Relaxed structures: AlGa3P4

In AlGa3P4, one Al atom in 4 was replaced by Si, Fe or Cd. All runs used one cell of 32 atoms, in which the atoms and the lattice relaxed.

Si substituting for Al in AlGa3P4 (P-43m), 1 in 4, relaxed in PBEsol (VASP):
{"group": "I-43m", "cell": {"a": 10.854}, "sites": [["Al", "6b", 0, 0, 0.5], ["Ga", "24g", 0.0024, 0.2493, 0.7507], ["P", "8c", 0.121, 0.121, 0.121], ["P", "24g", 0.1242, 0.3739, 0.3739], ["Si", "2a", 0, 0, 0]]}

Fe substituting for Al in AlGa3P4 (P-43m), 1 in 4, spin-polarized, relaxed in PBEsol (VASP):
{"group": "I-43m", "cell": {"a": 10.858}, "sites": [["Al", "6b", 0, 0, 0.5], ["Fe", "2a", 0, 0, 0], ["Ga", "24g", 0.0008, 0.2486, 0.2486], ["P", "8c", 0.1202, 0.1202, 0.1202], ["P", "24g", 0.1254, 0.1254, 0.6256]]}

Cd substituting for Al in AlGa3P4 (P-43m), 1 in 4, relaxed in PBEsol (VASP):
{"group": "I-43m", "cell": {"a": 10.929}, "sites": [["Al", "6b", 0, 0, 0.5], ["Cd", "2a", 0, 0, 0], ["Ga", "24g", 0.0015, 0.2512, 0.2512], ["P", "8c", 0.1312, 0.1312, 0.1312], ["P", "24g", 0.1239, 0.1239, 0.6261]]}
